Relaxed structures: Ta2CuS4

In Ta2CuS4, one S atom in 16 (site 4 of 4) was replaced by C, N or Br. All runs used one cell of 28 atoms, in which the atoms and the lattice relaxed.

Ta2CuS4 (P3m1), relaxed in r2SCAN+D3(BJ) (VASP):
{"group": "P3m1", "cell": {"a": 3.345, "c": 12.633}, "sites": [["Cu", "1a", 0, 0, 0.964], ["S", "1a", 0, 0, 0.1361], ["S", "1a", 0, 0, 0.3785], ["S", "1b", "1/3", "2/3", 0.617], ["S", "1b", "1/3", "2/3", 0.864], ["Ta", "1a", 0, 0, 0.737], ["Ta", "1b", "1/3", "2/3", 0.2593]]}

Ta2CuS4 (P3m1), relaxed in rev-vdW-DF2 (VASP):
{"group": "P3m1", "cell": {"a": 3.35, "c": 12.702}, "sites": [["Cu", "1a", 0, 0, 0.0354], ["S", "1a", 0, 0, 0.6195], ["S", "1a", 0, 0, 0.8626], ["S", "1c", "2/3", "1/3", 0.138], ["S", "1c", "2/3", "1/3", 0.3849], ["Ta", "1a", 0, 0, 0.2642], ["Ta", "1c", "2/3", "1/3", 0.7393]]}

C substituting for S (site 4 of 4) in Ta2CuS4 (P3m1), 1 in 16, relaxed in r2SCAN+D3(BJ) (VASP):
{"group": "P3m1", "cell": {"a": 6.678, "c": 12.565}, "sites": [["C", "1a", 0, 0, 0.8416], ["Cu", "1a", 0, 0, 0.9946], ["Cu", "3d", 0.0037, 0.5019, 0.0395], ["S", "1a", 0, 0, 0.614], ["S", "1b", "1/3", "2/3", 0.1389], ["S", "1b", "1/3", "2/3", 0.3837], ["S", "3d", 0.3255, 0.1628, 0.1335], ["S", "3d", 0.3332, 0.1666, 0.3837], ["S", "3d", 0.5001, 0.0003, 0.868], ["S", "3d", 0.5024, 0.0048, 0.6285], ["Ta", "1a", 0, 0, 0.263], ["Ta", "1b", "1/3", "2/3", 0.7421], ["Ta", "3d", 0.3075, 0.1537, 0.7499], ["Ta", "3d", 0.5013, 0.0026, 0.263]]}

C substituting for S (site 4 of 4) in Ta2CuS4 (P3m1), 1 in 16, relaxed in rev-vdW-DF2 (VASP):
{"group": "P3m1", "cell": {"a": 6.682, "c": 12.647}, "sites": [["C", "1a", 0, 0, 0.8384], ["Cu", "1a", 0, 0, 0.9901], ["Cu", "3d", 0.0035, 0.5018, 0.0391], ["S", "1a", 0, 0, 0.6129], ["S", "1b", "1/3", "2/3", 0.1411], ["S", "1b", "1/3", "2/3", 0.3855], ["S", "3d", 0.0006, 0.5003, 0.8671], ["S", "3d", 0.3244, 0.1622, 0.1357], ["S", "3d", 0.3337, 0.1669, 0.3862], ["S", "3d", 0.5021, 0.0042, 0.6262], ["Ta", "1a", 0, 0, 0.2654], ["Ta", "1b", "1/3", "2/3", 0.7416], ["Ta", "3d", 0.3106, 0.1553, 0.7483], ["Ta", "3d", 0.5016, 0.0033, 0.2644]]}

N substituting for S (site 4 of 4) in Ta2CuS4 (P3m1), 1 in 16, relaxed in r2SCAN+D3(BJ) (VASP):
{"group": "P3m1", "cell": {"a": 6.659, "c": 12.563}, "sites": [["Cu", "1a", 0, 0, 0.9954], ["Cu", "3d", 0.0018, 0.5009, 0.0392], ["N", "1a", 0, 0, 0.8411], ["S", "1a", 0, 0, 0.6138], ["S", "1b", "1/3", "2/3", 0.1383], ["S", "1b", "1/3", "2/3", 0.384], ["S", "3d", 0.3248, 0.1624, 0.1333], ["S", "3d", 0.3337, 0.1668, 0.3839], ["S", "3d", 0.5006, 0.0012, 0.8681], ["S", "3d", 0.5036, 0.0072, 0.6293], ["Ta", "1a", 0, 0, 0.2632], ["Ta", "1b", "1/3", "2/3", 0.7434], ["Ta", "3d", 0.3051, 0.1525, 0.749], ["Ta", "3d", 0.5012, 0.0023, 0.2628]]}

N substituting for S (site 4 of 4) in Ta2CuS4 (P3m1), 1 in 16, relaxed in rev-vdW-DF2 (VASP):
{"group": "P3m1", "cell": {"a": 6.667, "c": 12.64}, "sites": [["Cu", "1a", 0, 0, 0.9914], ["Cu", "3d", 0.0016, 0.5008, 0.0387], ["N", "1a", 0, 0, 0.8386], ["S", "1a", 0, 0, 0.6126], ["S", "1b", "1/3", "2/3", 0.1403], ["S", "1b", "1/3", "2/3", 0.3857], ["S", "3d", 0.3239, 0.162, 0.1355], ["S", "3d", 0.3342, 0.1671, 0.3863], ["S", "3d", 0.5004, 0.0007, 0.867], ["S", "3d", 0.5034, 0.0067, 0.6273], ["Ta", "1a", 0, 0, 0.2655], ["Ta", "1b", "1/3", "2/3", 0.7425], ["Ta", "3d", 0.3073, 0.1537, 0.7475], ["Ta", "3d", 0.5014, 0.0028, 0.2641]]}

Br substituting for S (site 4 of 4) in Ta2CuS4 (P3m1), 1 in 16, relaxed in r2SCAN+D3(BJ) (VASP):
{"group": "P3m1", "cell": {"a": 6.692, "c": 12.74}, "sites": [["Br", "1a", 0, 0, 0.872], ["Cu", "1a", 0, 0, 0.0515], ["Cu", "3d", 0.5005, 0.0009, 0.0346], ["S", "1a", 0, 0, 0.6253], ["S", "1b", "1/3", "2/3", 0.1354], ["S", "1b", "1/3", "2/3", 0.3825], ["S", "3d", 0.0007, 0.5003, 0.8622], ["S", "3d", 0.0014, 0.5007, 0.6173], ["S", "3d", 0.3342, 0.1671, 0.3828], ["S", "3d", 0.3374, 0.1687, 0.138], ["Ta", "1a", 0, 0, 0.2651], ["Ta", "1b", "1/3", "2/3", 0.7393], ["Ta", "3d", 0.0014, 0.5007, 0.2634], ["Ta", "3d", 0.3469, 0.1735, 0.7366]]}

Br substituting for S (site 4 of 4) in Ta2CuS4 (P3m1), 1 in 16, relaxed in rev-vdW-DF2 (VASP):
{"group": "P3m1", "cell": {"a": 6.7, "c": 12.818}, "sites": [["Br", "1a", 0, 0, 0.8705], ["Cu", "1a", 0, 0, 0.0512], ["Cu", "3d", 0.5009, 0.0019, 0.0339], ["S", "1a", 0, 0, 0.6231], ["S", "1b", "1/3", "2/3", 0.1372], ["S", "1b", "1/3", "2/3", 0.3845], ["S", "3d", 0.0007, 0.5003, 0.861], ["S", "3d", 0.0014, 0.5007, 0.6156], ["S", "3d", 0.3341, 0.1671, 0.3845], ["S", "3d", 0.3375, 0.1688, 0.14], ["Ta", "1a", 0, 0, 0.2661], ["Ta", "1b", "1/3", "2/3", 0.7381], ["Ta", "3d", 0.0017, 0.5008, 0.2646], ["Ta", "3d", 0.3464, 0.1732, 0.7355]]}
